Relaxed structures: Ir3CoSi2

One point defect at a time was put into Ir3CoSi2: Ir vacancy (next to 8 Ir and 5 Si); Co-on-Ir antisite (next to 8 Ir and 5 Si). The perfect cell has 24 atoms. Its lattice was held, and the atoms relaxed.

Ir3CoSi2 (Pmc21), spin-polarized, relaxed in r2SCAN:
{"group": "Pmc2_1", "cell": {"a": 3.943, "b": 7.449, "c": 5.305}, "sites": [["Co", "2a", 0, 0.0399, 0.9981], ["Ir", "2a", 0, 0.3158, 0.3623], ["Ir", "2b", 0.5, 0.1727, 0.6932], ["Ir", "2b", 0.5, 0.4487, 0.0485], ["Si", "2a", 0, 0.3449, 0.8197], ["Si", "2b", 0.5, 0.1419, 0.2423]]}

A neutral Ir vacancy (next to 8 Ir and 5 Si) in Ir3CoSi2 (Pmc21), 24-atom cell, spin-polarized, relaxed in r2SCAN:
23
Lattice="-3.9428 0 -5.3046 3.9428 0 -5.3046 0 -7.4489 0" pbc="T T T"
Co -0.002 -7.156 -10.583
Ir 0.005 -2.35 -9.907
Si -0.007 -4.818 -9.624
Co -0.046 -0.284 -7.99
Ir 0.009 -5.148 -7.165
Si 0.034 -2.627 -6.995
Si -1.971 -6.424 -6.596
Si 1.971 -6.287 -6.412
Ir -1.971 -1.318 -6.379
Ir 1.971 -1.247 -6.404
Ir -1.971 -4.152 -5.552
Co 0.002 -7.156 -5.279
Ir -0.005 -2.35 -4.603
Si 0.007 -4.818 -4.32
Si -1.971 -1.075 -3.96
Si 1.971 -1.073 -3.992
Ir 1.971 -6.049 -3.78
Ir -1.971 -6.176 -3.593
Ir -1.971 -3.364 -2.919
Ir 1.971 -3.392 -2.933
Co 0.046 -0.284 -2.685
Ir -0.009 -5.148 -1.861
Si -0.034 -2.627 -1.69

A neutral Ir vacancy (next to 8 Ir and 5 Si) in Ir3CoSi2 (Pmc21), 24-atom cell, spin-polarized, relaxed in PBEsol:
23
Lattice="-3.9129 0 -5.1749 3.9129 0 -5.1749 0 -7.5205 0" pbc="T T T"
Co -0.011 -7.244 -10.333
Si -0.095 -4.859 -9.555
Ir 0.037 -2.331 -9.621
Co 0.018 -0.265 -7.772
Ir 0.002 -5.227 -6.991
Si 0.03 -2.643 -6.858
Si -1.956 -6.463 -6.264
Si 1.956 -6.407 -6.276
Ir -1.956 -1.316 -6.285
Ir 1.956 -1.287 -6.197
Ir -1.956 -4.091 -5.438
Co 0.011 -7.244 -5.158
Si 0.095 -4.859 -4.38
Ir -0.037 -2.331 -4.446
Si -1.956 -1.043 -3.763
Ir 1.956 -6.179 -3.661
Si 1.956 -1.102 -3.747
Ir -1.956 -6.153 -3.615
Ir 1.956 -3.506 -2.901
Ir -1.956 -3.456 -2.804
Co -0.018 -0.265 -2.597
Ir -0.002 -5.227 -1.816
Si -0.03 -2.643 -1.683

A neutral Co-on-Ir antisite (next to 8 Ir and 5 Si) in Ir3CoSi2 (Pmc21), 24-atom cell, spin-polarized, relaxed in r2SCAN:
24
Lattice="-3.9428 0 -5.3046 3.9428 0 -5.3046 0 -7.4489 0" pbc="T T T"
Co 0.003 -7.166 -10.594
Ir 0 -2.362 -9.891
Si 0 -4.854 -9.649
Co -0.004 -0.291 -7.965
Ir 0.016 -5.123 -7.177
Si 0.011 -2.601 -6.995
Si -1.971 -6.404 -6.612
Si 1.971 -6.365 -6.519
Ir -1.971 -1.302 -6.37
Ir 1.971 -1.295 -6.333
Ir -1.971 -4.125 -5.556
Co 1.971 -4.02 -5.58
Co -0.003 -7.166 -5.29
Ir 0 -2.362 -4.586
Si 0 -4.854 -4.344
Si -1.971 -1.054 -3.965
Si 1.971 -1.059 -3.923
Ir 1.971 -6.088 -3.758
Ir -1.971 -6.158 -3.639
Ir 1.971 -3.377 -2.932
Ir -1.971 -3.347 -2.897
Co 0.004 -0.291 -2.66
Ir -0.016 -5.123 -1.872
Si -0.011 -2.601 -1.69

A neutral Co-on-Ir antisite (next to 8 Ir and 5 Si) in Ir3CoSi2 (Pmc21), 24-atom cell, spin-polarized, relaxed in PBEsol:
24
Lattice="-3.9129 0 -5.1749 3.9129 0 -5.1749 0 -7.5205 0" pbc="T T T"
Co -0.001 -7.231 -10.338
Ir 0 -2.364 -9.633
Si -0.037 -4.912 -9.5
Co 0.005 -0.291 -7.765
Ir 0.019 -5.182 -7.005
Si 0.01 -2.602 -6.871
Si -1.956 -6.455 -6.336
Si 1.956 -6.435 -6.31
Ir -1.956 -1.302 -6.226
Ir 1.956 -1.293 -6.192
Co 1.956 -4.089 -5.452
Ir -1.956 -4.1 -5.434
Co 0.001 -7.231 -5.163
Ir 0 -2.364 -4.458
Si 0.037 -4.912 -4.325
Si -1.956 -1.066 -3.773
Si 1.956 -1.066 -3.754
Ir -1.956 -6.209 -3.608
Ir 1.956 -6.185 -3.64
Ir 1.956 -3.452 -2.88
Ir -1.956 -3.431 -2.817
Co -0.005 -0.291 -2.59
Ir -0.019 -5.182 -1.83
Si -0.01 -2.602 -1.696
